Computed properties of Y2BiSbSe6 (Pm)

This crystal was derived from YSbS3 (P21/m) by replacing 50% of the Sb by Bi in an ordered pattern, then replacing S by Se.

Our DFT code relaxed the cell in r2SCAN, with our DFT code's soft PAW datasets, plane waves to 500 eV, Gaussian smearing of 0.02 eV. That geometry also served for the hybrid HSE06 (VASP). A copy was also relaxed with PBEsol (our DFT code).

Computing times, on virtual CPUs of a shared AMD EPYC server
Method | k-points | One run
r2SCAN (our DFT code) | 4×7×4 | 2.3 min on 1 CPU
PBEsol (our DFT code) | 4×7×4 | 78 s on 1 CPU
MN15-L (VASP) | 4×7×4 | not given
GLLB-SC (GPAW) | 4×7×4 | not given
HSE06 (VASP) | 2×4×2 | not given
DD-RSH-CAM+SOC (our DFT code) | 2×4×2 | 12 min on 4 CPUs
One run is the wall time to compute the 10-atom cell from scratch, at fixed geometry with those k-points, plus any analysis of its bands, orbitals and charges, which differs between methods. One run of DD-RSH-CAM+SOC (our DFT code) leaves out the run for its permittivity.

Spin-orbit coupling is left out of the properties listed below, though the crystal holds Bi and Sb.

data_Y2BiSbSe6
_symmetry_space_group_name_H-M 'Pm'
_symmetry_Int_Tables_number 6
_cell_length_a 7.802
_cell_length_b 4.201
_cell_length_c 8.3
_cell_angle_alpha 90
_cell_angle_beta 93.3
_cell_angle_gamma 90
loop_
_atom_site_label
_atom_site_fract_x
_atom_site_fract_y
_atom_site_fract_z
Se1 0.118 0.5 0.6233
Se2 0.8745 0 0.3718
Se3 0.4565 0.5 0.3347
Se4 0.5502 0 0.6603
Se5 0.8071 0.5 0.9789
Se6 0.1897 0 0.0235
Y1 0.0822 0.5 0.2355
Y2 0.9162 0 0.7649
Bi1 0.4107 0.5 0.8269
Sb1 0.5947 0 0.1801

Property | r2SCAN | HSE06 | PBEsol
Band gap (eV) | 0.91 | 1.19 | 0.60
Formation energy (eV/atom) | −1.229 | n/a | −1.073
Volume per atom (Å³) | 27.16 | n/a | 25.84
Bulk modulus (GPa) | n/a | n/a | 54
Harmonic-mean electron mass (m_e) | 0.616 | n/a | 0.553

In r2SCAN the gap is indirect; the valence edge is mainly Se p. The machine-learned potential SevenNet-0 has no result, as it relaxes the crystal to another structure.

At 0 K, r2SCAN finds no imaginary vibration at the zone centre.